Relaxed structures: LiAlSiGeO6

Biaxial strain was applied to LiAlSiGeO6 in the (010) plane. Positive strain is tensile. Indices refer to the conventional cell of the ordered crystal (P2). The atoms and the rest of the lattice relaxed, so that the only stress is the imposed one.

LiAlSiGeO6 (P2), unstable to distortion according to a learned potential, relaxed in HSE06 (VASP):
{"group": "P2", "cell": {"a": 5.306, "b": 5.613, "c": 5.344, "beta": 119.62}, "sites": [["Al", "1b", 0, 0.5032, 0.5], ["Ge", "1c", 0.5, 0.1685, 0], ["Li", "1a", 0, 0.5135, 0], ["O", "2e", 0.1958, 0.3449, 0.8208], ["O", "2e", 0.2144, 0.661, 0.3937], ["O", "2e", 0.4448, 0.9891, 0.2301], ["Si", "1d", 0.5, 0.8249, 0.5]]}

LiAlSiGeO6 (P2), unstable to distortion according to a learned potential, relaxed in PBEsol (Quantum ESPRESSO):
{"group": "P2", "cell": {"a": 5.332, "b": 5.621, "c": 5.374, "beta": 119.71}, "sites": [["Al", "1d", 0.5, 0.497, 0.5], ["Ge", "1c", 0.5, 0.8316, 0], ["Li", "1a", 0, 0.4853, 0], ["O", "2e", 0.1791, 0.3391, 0.3926], ["O", "2e", 0.2119, 0.0113, 0.7726], ["O", "2e", 0.3718, 0.655, 0.1779], ["Si", "1b", 0, 0.1752, 0.5]]}

LiAlSiGeO6 (P2), unstable to distortion according to a learned potential, relaxed in r2SCAN (VASP):
{"group": "P2", "cell": {"a": 5.309, "b": 5.613, "c": 5.353, "beta": 119.7}, "sites": [["Al", "1b", 0, 0.5032, 0.5], ["Ge", "1c", 0.5, 0.1682, 0], ["Li", "1a", 0, 0.5147, 0], ["O", "2e", 0.1944, 0.3451, 0.8208], ["O", "2e", 0.2141, 0.661, 0.3941], ["O", "2e", 0.4415, 0.9886, 0.2287], ["Si", "1d", 0.5, 0.8247, 0.5]]}

LiAlSiGeO6 (P2), unstable to distortion according to a learned potential, relaxed in LAK (VASP):
{"group": "P2", "cell": {"a": 5.315, "b": 5.616, "c": 5.356, "beta": 119.64}, "sites": [["Al", "1b", 0, 0.5037, 0.5], ["Ge", "1c", 0.5, 0.1687, 0], ["Li", "1a", 0, 0.5146, 0], ["O", "2e", 0.1937, 0.3454, 0.8209], ["O", "2e", 0.215, 0.6607, 0.3943], ["O", "2e", 0.4425, 0.988, 0.2295], ["Si", "1d", 0.5, 0.8245, 0.5]]}

LiAlSiGeO6 (P2), -0.5% biaxial strain in the (010) plane, relaxed in HSE06 (VASP):
{"group": "P2", "cell": {"a": 5.28, "b": 5.653, "c": 5.317, "beta": 119.62}, "sites": [["Al", "1b", 0, 0.5031, 0.5], ["Ge", "1c", 0.5, 0.1682, 0], ["Li", "1a", 0, 0.5141, 0], ["O", "2e", 0.1953, 0.3444, 0.8209], ["O", "2e", 0.2137, 0.6616, 0.393], ["O", "2e", 0.4441, 0.9888, 0.2295], ["Si", "1d", 0.5, 0.825, 0.5]]}

LiAlSiGeO6 (P2), -0.5% biaxial strain in the (010) plane, relaxed in PBEsol (Quantum ESPRESSO):
{"group": "P2", "cell": {"a": 5.306, "b": 5.662, "c": 5.347, "beta": 119.71}, "sites": [["Al", "1d", 0.5, 0.497, 0.5], ["Ge", "1c", 0.5, 0.8318, 0], ["Li", "1a", 0, 0.4849, 0], ["O", "2e", 0.1791, 0.3385, 0.3919], ["O", "2e", 0.2117, 0.0116, 0.7733], ["O", "2e", 0.371, 0.6555, 0.1778], ["Si", "1b", 0, 0.175, 0.5]]}

LiAlSiGeO6 (P2), -0.5% biaxial strain in the (010) plane, relaxed in r2SCAN (VASP):
{"group": "P2", "cell": {"a": 5.282, "b": 5.653, "c": 5.326, "beta": 119.7}, "sites": [["Al", "1b", 0, 0.5029, 0.5], ["Ge", "1c", 0.5, 0.1679, 0], ["Li", "1a", 0, 0.5161, 0], ["O", "2e", 0.1938, 0.3445, 0.821], ["O", "2e", 0.2134, 0.6615, 0.3935], ["O", "2e", 0.4406, 0.9881, 0.228], ["Si", "1d", 0.5, 0.8248, 0.5]]}

LiAlSiGeO6 (P2), -0.5% biaxial strain in the (010) plane, relaxed in LAK (VASP):
{"group": "P2", "cell": {"a": 5.29, "b": 5.651, "c": 5.33, "beta": 119.65}, "sites": [["Al", "1b", 0, 0.5045, 0.5], ["Ge", "1c", 0.5, 0.1687, 0], ["Li", "1a", 0, 0.5108, 0], ["O", "2e", 0.1933, 0.3451, 0.8203], ["O", "2e", 0.2143, 0.6618, 0.3936], ["O", "2e", 0.4409, 0.9885, 0.2287], ["Si", "1d", 0.5, 0.8252, 0.5]]}

LiAlSiGeO6 (P2), +0.5% biaxial strain in the (010) plane, relaxed in HSE06 (VASP):
{"group": "P2", "cell": {"a": 5.333, "b": 5.573, "c": 5.371, "beta": 119.62}, "sites": [["Al", "1b", 0, 0.5033, 0.5], ["Ge", "1c", 0.5, 0.1687, 0], ["Li", "1a", 0, 0.5128, 0], ["O", "2e", 0.1963, 0.3454, 0.8206], ["O", "2e", 0.2151, 0.6605, 0.3944], ["O", "2e", 0.4455, 0.9894, 0.2307], ["Si", "1d", 0.5, 0.8247, 0.5]]}

LiAlSiGeO6 (P2), +0.5% biaxial strain in the (010) plane, relaxed in PBEsol (Quantum ESPRESSO):
{"group": "P2", "cell": {"a": 5.359, "b": 5.58, "c": 5.401, "beta": 119.71}, "sites": [["Al", "1d", 0.5, 0.4969, 0.5], ["Ge", "1c", 0.5, 0.8314, 0], ["Li", "1a", 0, 0.4858, 0], ["O", "2e", 0.1791, 0.3398, 0.3933], ["O", "2e", 0.212, 0.0109, 0.7719], ["O", "2e", 0.3725, 0.6545, 0.1781], ["Si", "1b", 0, 0.1754, 0.5]]}

LiAlSiGeO6 (P2), +0.5% biaxial strain in the (010) plane, relaxed in r2SCAN (VASP):
{"group": "P2", "cell": {"a": 5.335, "b": 5.572, "c": 5.38, "beta": 119.7}, "sites": [["Al", "1b", 0, 0.5034, 0.5], ["Ge", "1c", 0.5, 0.1685, 0], ["Li", "1a", 0, 0.5137, 0], ["O", "2e", 0.1949, 0.3456, 0.8206], ["O", "2e", 0.2148, 0.6604, 0.3948], ["O", "2e", 0.4424, 0.989, 0.2295], ["Si", "1d", 0.5, 0.8245, 0.5]]}

LiAlSiGeO6 (P2), +0.5% biaxial strain in the (010) plane, relaxed in LAK (VASP):
{"group": "P2", "cell": {"a": 5.343, "b": 5.573, "c": 5.384, "beta": 119.65}, "sites": [["Al", "1b", 0, 0.5034, 0.5], ["Ge", "1c", 0.5, 0.1685, 0], ["Li", "1a", 0, 0.5159, 0], ["O", "2e", 0.1944, 0.3458, 0.8209], ["O", "2e", 0.2157, 0.6601, 0.3953], ["O", "2e", 0.443, 0.9881, 0.23], ["Si", "1d", 0.5, 0.8242, 0.5]]}

LiAlSiGeO6 (P2), +1% biaxial strain in the (010) plane, relaxed in HSE06 (VASP):
{"group": "P2", "cell": {"a": 5.36, "b": 5.532, "c": 5.398, "beta": 119.62}, "sites": [["Al", "1b", 0, 0.5033, 0.5], ["Ge", "1c", 0.5, 0.1689, 0], ["Li", "1a", 0, 0.5126, 0], ["O", "2e", 0.1969, 0.3458, 0.8205], ["O", "2e", 0.2158, 0.6598, 0.3951], ["O", "2e", 0.4461, 0.9897, 0.2312], ["Si", "1d", 0.5, 0.8245, 0.5]]}

LiAlSiGeO6 (P2), +1% biaxial strain in the (010) plane, relaxed in PBEsol (Quantum ESPRESSO):
{"group": "P2", "cell": {"a": 5.386, "b": 5.538, "c": 5.427, "beta": 119.71}, "sites": [["Al", "1d", 0.5, 0.4969, 0.5], ["Ge", "1c", 0.5, 0.8312, 0], ["Li", "1a", 0, 0.4863, 0], ["O", "2e", 0.1791, 0.3405, 0.394], ["O", "2e", 0.2121, 0.0106, 0.7713], ["O", "2e", 0.3731, 0.6541, 0.1782], ["Si", "1b", 0, 0.1755, 0.5]]}

LiAlSiGeO6 (P2), +1% biaxial strain in the (010) plane, relaxed in r2SCAN (VASP):
{"group": "P2", "cell": {"a": 5.362, "b": 5.531, "c": 5.407, "beta": 119.7}, "sites": [["Al", "1b", 0, 0.5032, 0.5], ["Ge", "1c", 0.5, 0.1687, 0], ["Li", "1a", 0, 0.5141, 0], ["O", "2e", 0.1954, 0.346, 0.8205], ["O", "2e", 0.2155, 0.6597, 0.3955], ["O", "2e", 0.443, 0.9892, 0.23], ["Si", "1d", 0.5, 0.8243, 0.5]]}

LiAlSiGeO6 (P2), +1% biaxial strain in the (010) plane, other dimensions held, relaxed in HSE06 (VASP):
{"group": "P2", "cell": {"a": 5.36, "b": 5.613, "c": 5.398, "beta": 119.62}, "sites": [["Al", "1b", 0, 0.5037, 0.5], ["Ge", "1c", 0.5, 0.1683, 0], ["Li", "1a", 0, 0.5114, 0], ["O", "2e", 0.1976, 0.3453, 0.8197], ["O", "2e", 0.216, 0.6609, 0.3958], ["O", "2e", 0.4475, 0.9895, 0.2318], ["Si", "1d", 0.5, 0.825, 0.5]]}

LiAlSiGeO6 (P2), +1% biaxial strain in the (010) plane, other dimensions held, relaxed in PBEsol (Quantum ESPRESSO):
{"group": "P2", "cell": {"a": 5.386, "b": 5.621, "c": 5.427, "beta": 119.71}, "sites": [["Al", "1d", 0.5, 0.4964, 0.5], ["Ge", "1c", 0.5, 0.8317, 0], ["Li", "1a", 0, 0.4873, 0], ["O", "2e", 0.1795, 0.3394, 0.3947], ["O", "2e", 0.2132, 0.0108, 0.7705], ["O", "2e", 0.3747, 0.6545, 0.179], ["Si", "1b", 0, 0.1751, 0.5]]}

LiAlSiGeO6 (P2), +1% biaxial strain in the (010) plane, other dimensions held, relaxed in r2SCAN (VASP):
{"group": "P2", "cell": {"a": 5.362, "b": 5.613, "c": 5.407, "beta": 119.7}, "sites": [["Al", "1b", 0, 0.5037, 0.5], ["Ge", "1c", 0.5, 0.1681, 0], ["Li", "1a", 0, 0.5134, 0], ["O", "2e", 0.1962, 0.3455, 0.8197], ["O", "2e", 0.2156, 0.6607, 0.3961], ["O", "2e", 0.4446, 0.9889, 0.2306], ["Si", "1d", 0.5, 0.8247, 0.5]]}

LiAlSiGeO6 (P2), +1% biaxial strain in the (010) plane, other dimensions held, relaxed in LAK (VASP):
{"group": "P2", "cell": {"a": 5.37, "b": 5.612, "c": 5.411, "beta": 119.65}, "sites": [["Al", "1b", 0, 0.5047, 0.5], ["Ge", "1c", 0.5, 0.1686, 0], ["Li", "1a", 0, 0.5107, 0], ["O", "2e", 0.1957, 0.346, 0.8195], ["O", "2e", 0.2164, 0.6608, 0.3961], ["O", "2e", 0.4453, 0.9888, 0.2314], ["Si", "1d", 0.5, 0.8247, 0.5]]}
